Relaxed structures: AgCu2Ga2

In AgCu2Ga2, one Cu atom in 12 was replaced by Zn or Pt. All runs used one cell of 30 atoms, in which the atoms and the lattice relaxed.

AgCu2Ga2 (P4/mbm), relaxed in r2SCAN:
{"group": "P4/mbm", "cell": {"a": 7.247, "c": 2.743}, "sites": [["Ag", "2b", 0, 0, 0.5], ["Cu", "4g", 0.1737, 0.6737, 0], ["Ga", "4h", 0.127, 0.373, 0.5]]}

AgCu2Ga2 (P4/mbm), relaxed in PBEsol:
{"group": "P4/mbm", "cell": {"a": 7.184, "c": 2.743}, "sites": [["Ag", "2b", 0, 0, 0.5], ["Cu", "4g", 0.1724, 0.6724, 0], ["Ga", "4h", 0.1282, 0.3718, 0.5]]}

AgCu2Ga2 (P4/mbm), relaxed in HSE06:
{"group": "P4/mbm", "cell": {"a": 7.302, "c": 2.783}, "sites": [["Ag", "2b", 0, 0, 0.5], ["Cu", "4g", 0.1748, 0.6748, 0], ["Ga", "4h", 0.1265, 0.3735, 0.5]]}

AgCu2Ga2 (P4/mbm), relaxed in HISS:
{"group": "P4/mbm", "cell": {"a": 7.279, "c": 2.769}, "sites": [["Ag", "2b", 0, 0, 0.5], ["Cu", "4g", 0.1759, 0.6759, 0], ["Ga", "4h", 0.1255, 0.3745, 0.5]]}

Zn substituting for Cu in AgCu2Ga2 (P4/mbm), 1 in 12, relaxed in r2SCAN:
{"group": "Amm2", "cell": {"a": 8.221, "b": 10.293, "c": 10.335}, "sites": [["Ag", "4e", 0.5, 0.25, 0.2539], ["Ag", "8f", 0.1673, 0.2498, 0.2463], ["Cu", "2a", 0, 0, 0.3243], ["Cu", "4c", 0.3289, 0, 0.6756], ["Cu", "4c", 0.3368, 0, 0.3253], ["Cu", "4d", 0, 0.1746, 0.0014], ["Cu", "8f", 0.3352, 0.1748, 0.0017], ["Ga", "2b", 0.5, 0, 0.126], ["Ga", "2b", 0.5, 0, 0.873], ["Ga", "4c", 0.1682, 0, 0.128], ["Ga", "4c", 0.1697, 0, 0.8794], ["Ga", "4e", 0.5, 0.1255, 0.5037], ["Ga", "8f", 0.1688, 0.1274, 0.4936], ["Zn", "2a", 0, 0, 0.676]]}

Zn substituting for Cu in AgCu2Ga2 (P4/mbm), 1 in 12, relaxed in PBEsol:
{"group": "Amm2", "cell": {"a": 8.219, "b": 10.196, "c": 10.254}, "sites": [["Ag", "4e", 0.5, 0.2495, 0.2545], ["Ag", "8f", 0.1673, 0.2496, 0.746], ["Cu", "2a", 0, 0, 0.3253], ["Cu", "4c", 0.3279, 0, 0.6742], ["Cu", "4c", 0.3374, 0, 0.3267], ["Cu", "4d", 0, 0.1733, 0.0021], ["Cu", "8f", 0.3354, 0.1733, 0.0017], ["Ga", "2b", 0.5, 0, 0.1272], ["Ga", "2b", 0.5, 0, 0.871], ["Ga", "4c", 0.1684, 0, 0.1294], ["Ga", "4c", 0.1694, 0, 0.8783], ["Ga", "4e", 0.5, 0.1268, 0.5046], ["Ga", "8f", 0.1688, 0.1287, 0.4929], ["Zn", "2a", 0, 0, 0.6747]]}

Zn substituting for Cu in AgCu2Ga2 (P4/mbm), 1 in 12, relaxed in HSE06:
{"group": "Amm2", "cell": {"a": 8.335, "b": 10.372, "c": 10.421}, "sites": [["Ag", "4e", 0.5, 0.2497, 0.2534], ["Ag", "8f", 0.1673, 0.2498, 0.2468], ["Cu", "2a", 0, 0, 0.3226], ["Cu", "4c", 0.3297, 0, 0.6772], ["Cu", "4c", 0.3367, 0, 0.3236], ["Cu", "4d", 0, 0.176, 0.0008], ["Cu", "8f", 0.3351, 0.1765, 0.002], ["Ga", "2b", 0.5, 0, 0.125], ["Ga", "2b", 0.5, 0, 0.8742], ["Ga", "4c", 0.1682, 0, 0.1269], ["Ga", "4c", 0.1705, 0, 0.8803], ["Ga", "4e", 0.5, 0.1246, 0.5033], ["Ga", "8f", 0.1687, 0.1264, 0.4937], ["Zn", "2a", 0, 0, 0.6773]]}

Pt substituting for Cu in AgCu2Ga2 (P4/mbm), 1 in 12, relaxed in r2SCAN:
{"group": "Amm2", "cell": {"a": 8.23, "b": 10.27, "c": 10.301}, "sites": [["Ag", "4e", 0.5, 0.2499, 0.7498], ["Ag", "8f", 0.1663, 0.2462, 0.251], ["Cu", "2a", 0, 0, 0.3282], ["Cu", "4c", 0.3317, 0, 0.3266], ["Cu", "4c", 0.3416, 0, 0.6719], ["Cu", "4d", 0, 0.1695, 0.9942], ["Cu", "8f", 0.3338, 0.1724, 0.004], ["Ga", "2b", 0.5, 0, 0.1297], ["Ga", "2b", 0.5, 0, 0.8756], ["Ga", "4c", 0.1643, 0, 0.1274], ["Ga", "4c", 0.1757, 0, 0.8716], ["Ga", "4e", 0.5, 0.1283, 0.4981], ["Ga", "8f", 0.169, 0.1299, 0.499], ["Pt", "2a", 0, 0, 0.6707]]}

Pt substituting for Cu in AgCu2Ga2 (P4/mbm), 1 in 12, relaxed in PBEsol:
{"group": "Amm2", "cell": {"a": 8.231, "b": 10.178, "c": 10.207}, "sites": [["Ag", "4e", 0.5, 0.2492, 0.7497], ["Ag", "8f", 0.1663, 0.2467, 0.2508], ["Cu", "2a", 0, 0, 0.3297], ["Cu", "4c", 0.3317, 0, 0.3277], ["Cu", "4c", 0.3411, 0, 0.6708], ["Cu", "4d", 0, 0.1684, 0.9949], ["Cu", "8f", 0.3341, 0.1711, 0.0041], ["Ga", "2b", 0.5, 0, 0.1311], ["Ga", "2b", 0.5, 0, 0.8743], ["Ga", "4c", 0.1642, 0, 0.1289], ["Ga", "4c", 0.1752, 0, 0.8709], ["Ga", "4e", 0.5, 0.1294, 0.4977], ["Ga", "8f", 0.1692, 0.1313, 0.4987], ["Pt", "2a", 0, 0, 0.6692]]}

Pt substituting for Cu in AgCu2Ga2 (P4/mbm), 1 in 12, relaxed in HSE06:
{"group": "Amm2", "cell": {"a": 8.342, "b": 10.343, "c": 10.347}, "sites": [["Ag", "4e", 0.5, 0.2496, 0.7497], ["Ag", "8f", 0.166, 0.2468, 0.2515], ["Cu", "2a", 0, 0, 0.3266], ["Cu", "4c", 0.331, 0, 0.3252], ["Cu", "4c", 0.341, 0, 0.6731], ["Cu", "4d", 0, 0.1709, 0.9948], ["Cu", "8f", 0.3336, 0.1739, 0.0033], ["Ga", "2b", 0.5, 0, 0.129], ["Ga", "2b", 0.5, 0, 0.8763], ["Ga", "4c", 0.1643, 0, 0.1262], ["Ga", "4c", 0.175, 0, 0.8712], ["Ga", "4e", 0.5, 0.1276, 0.4978], ["Ga", "8f", 0.1684, 0.1288, 0.5003], ["Pt", "2a", 0, 0, 0.6717]]}

Pt substituting for Cu in AgCu2Ga2 (P4/mbm), 1 in 12, relaxed in HISS:
{"group": "Amm2", "cell": {"a": 8.295, "b": 10.307, "c": 10.311}, "sites": [["Ag", "4e", 0.5, 0.2496, 0.7499], ["Ag", "8f", 0.1661, 0.2468, 0.2514], ["Cu", "2a", 0, 0, 0.3251], ["Cu", "4c", 0.3311, 0, 0.3239], ["Cu", "4c", 0.3409, 0, 0.6743], ["Cu", "4d", 0, 0.1722, 0.995], ["Cu", "8f", 0.3337, 0.1754, 0.0033], ["Ga", "2b", 0.5, 0, 0.1279], ["Ga", "2b", 0.5, 0, 0.8775], ["Ga", "4c", 0.1644, 0, 0.1249], ["Ga", "4c", 0.1756, 0, 0.8723], ["Ga", "4e", 0.5, 0.1263, 0.498], ["Ga", "8f", 0.1683, 0.1275, 0.5002], ["Pt", "2a", 0, 0, 0.6734]]}
